WPdGe (P-62m)

This crystal was modelled from TiPdGe (P-62m) by replacing Ti by W.

Structure relaxed by PBE in the program GPAW. Relaxed separately: the machine-learned potential PET-OMAD-S and LDA (VASP).

Computing times, on virtual CPUs of a shared server
Method | k-points | One run
PBE (GPAW) | 5×5×8 | 1.9 min on 2 CPUs
LDA (VASP) | 5×5×8 | not given
r2SCAN (VASP) | 5×5×8 | not given
PET-OMAD-S | n/a | under 1 s on 1 CPU
One run is the wall time to compute the 9-atom cell from scratch, at fixed geometry with those k-points, plus any analysis of its bands, orbitals and charges, which differs between methods.

A machine-learned potential finds that this structure, once disturbed, distorts and gains at least 72 meV per atom. The density of states is a broadened average over interpolated bands, and can be 20% or more from the value at the Fermi level itself.

Method | Formation energy (eV/atom) | Volume per atom (Å³) | Bulk modulus (GPa) | Density of states at E_F (states/eV per atom)
PBE | 0.118 | 15.42 | n/a | 0.70
PET-OMAD-S | 0.036 | 14.86 | 228 | n/a
LDA | 0.033 | 14.65 | n/a | 0.66

It has no band gap in PBE, and the states at the Fermi level are mainly W d.

At 0 K, PET-OMAD-S finds no imaginary vibration in a supercell of 72 atoms. In PBE it is unstable against its elements.

{"space_group": "P-62m (No. 189)", "abc_angstrom": [6.327, 6.327, 4.004], "angles": [90, 90, 120], "sites": [["W", "3g", 0, 0.4179, 0.5], ["Ge", "2c", 0.3333, 0.6667, 0], ["Ge", "1b", 0, 0, 0.5], ["Pd", "3f", 0, 0.7452, 0]]}